Relaxed structures: C10H6F6N2O2

In C10H6F6N2O2, every F atom was replaced by Cl, Br or I. Each began in the structure of C10H6F6N2O2, and the atoms and the lattice relaxed within its symmetry.

C10H6F6N2O2 (P-1), relaxed in rVV10:
{"group": "P-1", "cell": {"a": 5.092, "b": 5.219, "c": 9.696, "alpha": 94.44, "beta": 91.09, "gamma": 91.21}, "sites": [["C", "2i", 0.2603, 0.9636, 0.2388], ["C", "2i", 0.2929, 0.3187, 0.4997], ["C", "2i", 0.3112, 0.5202, 0.6025], ["C", "2i", 0.312, 0.7523, 0.1212], ["C", "2i", 0.4821, 0.2975, 0.3963], ["F", "2i", 0.1811, 0.531, 0.1455], ["F", "2i", 0.2215, 0.8273, 0.9978], ["F", "2i", 0.4285, 0.302, 0.8928], ["H", "2i", 0.1333, 0.1782, 0.5014], ["H", "2i", 0.165, 0.5349, 0.6829], ["H", "2i", 0.3433, 0.9581, 0.7484], ["N", "2i", 0.477, 0.0937, 0.2901], ["O", "2i", 0.0308, 0.9975, 0.274]]}

C10H6Cl6N2O2 (P-1), relaxed in rVV10:
{"group": "P-1", "cell": {"a": 5.574, "b": 5.605, "c": 11.239, "alpha": 88.21, "beta": 81.57, "gamma": 87.83}, "sites": [["C", "2i", 0.0558, 0.285, 0.2881], ["C", "2i", 0.2515, 0.3332, 0.1751], ["C", "2i", 0.2811, 0.5148, 0.579], ["C", "2i", 0.349, 0.7075, 0.4999], ["C", "2i", 0.4323, 0.3087, 0.5777], ["Cl", "2i", 0.1316, 0.2184, 0.0486], ["Cl", "2i", 0.3188, 0.6412, 0.1457], ["Cl", "2i", 0.4724, 0.8285, 0.8055], ["H", "2i", 0.014, 0.3555, 0.7014], ["H", "2i", 0.2329, 0.8669, 0.4978], ["H", "2i", 0.3798, 0.1597, 0.6392], ["N", "2i", 0.067, 0.5182, 0.6648], ["O", "2i", 0.0198, 0.0761, 0.3216]]}
